Computed properties of In2CuSn3 (P63/mmc)

This crystal was modelled from Au2CuSn3 (P63/mmc; itself made from AuSn by substitution) by replacing Au by In.

Structure relaxed by r2SCAN in the program VASP. Relaxed separately: PBEsol (VASP) and the machine-learned potential MACE-MPA-0.

Computing times, on virtual CPUs of a shared server
Method | k-points | One run
r2SCAN (VASP) | 8×8×2 | not given
r2SCAN (GPAW) | 8×8×2 | 10 min on 8 CPUs
PBEsol (VASP) | 8×8×2 | not given
TPSS (VASP) | 8×8×2 | not given
MACE-MPA-0 | n/a | under 1 s on 1 CPU
One run is the wall time to compute the 12-atom cell from scratch, at fixed geometry with those k-points, plus any analysis of its bands, orbitals and charges, which differs between methods.

The density of states is a broadened average over interpolated bands, and can be 20% or more from the value at the Fermi level itself. The orbitals' densities at the program's own Fermi level add up to more than the r2SCAN density of states. Two such values in three are over 10% too low, and some by half.

The crystal is hexagonal (P63/mmc). Its primitive cell in fractional coordinates:
a, b, c = 4.392, 4.392, 18.249 Å; α, β, γ = 90°, 90°, 120°
Cu 0 0 0
Cu 0 0 0.5
Sn 0.6667 0.3333 0.25
Sn 0.3333 0.6667 0.055
Sn 0.6667 0.3333 0.555
Sn 0.3333 0.6667 0.445
Sn 0.6667 0.3333 0.945
Sn 0.3333 0.6667 0.75
In 0 0 0.1587
In 0 0 0.3413
In 0 0 0.8413
In 0 0 0.6587

At 0 K, MACE-MPA-0 finds no imaginary vibration in a supercell of 48 atoms. In r2SCAN it is unstable against its elements.

Method | Formation energy (eV/atom) | Volume per atom (Å³) | Bulk modulus (GPa) | Density of states within 0.4 eV of E_F (states/eV per atom)
r2SCAN | 0.080 | 25.41 | n/a | 0.47
PBEsol | 0.034 | 24.84 | n/a | 0.49
MACE-MPA-0 | 0.046 | 26.30 | 43 | n/a

It has no band gap in r2SCAN.